Trigonal Hg8SSe7 from first principles

Hg8SSe7 was derived from Cd8SSe7 (P3m1; itself made from CdSe by substitution) by replacing Cd by Hg.

Method
Our DFT code relaxed the cell in r2SCAN, with our DFT code's soft PAW datasets, plane waves to 500 eV, Gaussian smearing of 0.02 eV. A copy was also relaxed with PBEsol (our DFT code).

Computing times, on virtual CPUs of a shared AMD EPYC server
Method | k-points | One run
r2SCAN (our DFT code) | 7×7×1 | 2 min on 2 CPUs
PBEsol (our DFT code) | 7×7×1 | 97 s on 1 CPU
TASK (VASP) | 7×7×1 | not given
HSE06 (VASP) | 4×4×1 | not given
CAM-B3LYP (our DFT code) | 4×4×1 | 4.2 min on 2 CPUs
One run is the wall time to compute the 16-atom cell from scratch, at fixed geometry with those k-points, plus any analysis of its bands, orbitals and charges, which differs between methods.

The formation energy's elemental references include the S8 molecule. For the thermal conductivity, force constants were fitted to randomly displaced supercells, with k-meshes of their own, for the phonons' Boltzmann equation with three-phonon, four-phonon and isotope scattering. The crystal is perfect, ordered and at its 0 K volume, and conduction and scattering by electrons are left out. With PBEsol, half of about 90 measured crystals came within a fifth and nine in ten within a factor of 1.7, not counting the softest and most anharmonic, for which no value is given. Heat that tunnels between modes is added, by Wigner's formula. Where a gap was too narrow for Born charges, long-range dipole forces are left out, which in tests changed a value by up to about 10%. Where vibrations are sensitive to thermal motion, as here, PBEsol has typically come out a sixth too low. A random alloy can conduct several times less than an ordered one, and tens of times less if its masses differ widely.

Structure
data_Hg8SSe7
_symmetry_space_group_name_H-M 'P3m1'
_symmetry_Int_Tables_number 156
_cell_length_a 4.349
_cell_length_b 4.349
_cell_length_c 28.465
_cell_angle_alpha 90
_cell_angle_beta 90
_cell_angle_gamma 120
loop_
_atom_site_label
_atom_site_fract_x
_atom_site_fract_y
_atom_site_fract_z
S1 0.3333 0.6667 0.9699
Se1 0.3333 0.6667 0.2163
Se2 0 0 0.0902
Se3 0.3333 0.6667 0.4687
Se4 0 0 0.3425
Se5 0.3333 0.6667 0.7211
Se6 0 0 0.5949
Se7 0 0 0.8473
Hg1 0.3333 0.6667 0.122
Hg2 0 0 0.2483
Hg3 0.3333 0.6667 0.3745
Hg4 0 0 0.5008
Hg5 0.3333 0.6667 0.627
Hg6 0 0 0.7532
Hg7 0.3333 0.6667 0.8794
Hg8 0 0 0.9956

Stability
At 0 K, r2SCAN finds no imaginary vibration at the zone centre.

Properties
Formation energy (eV/atom): r2SCAN gives −0.245, PBEsol gives −0.199
Volume per atom (Å³): r2SCAN gives 29.13, PBEsol gives 28.41
Mean lattice thermal conductivity at 300 K (W/(m K)): PBEsol gives 0.82
Bulk modulus (GPa): PBEsol gives 52

It has no band gap in r2SCAN. CAM-B3LYP typically makes a semiconductor's gap 2.5 eV too wide. The hybrid CAM-B3LYP in our DFT code disagrees on the band gap, giving 2.05 eV.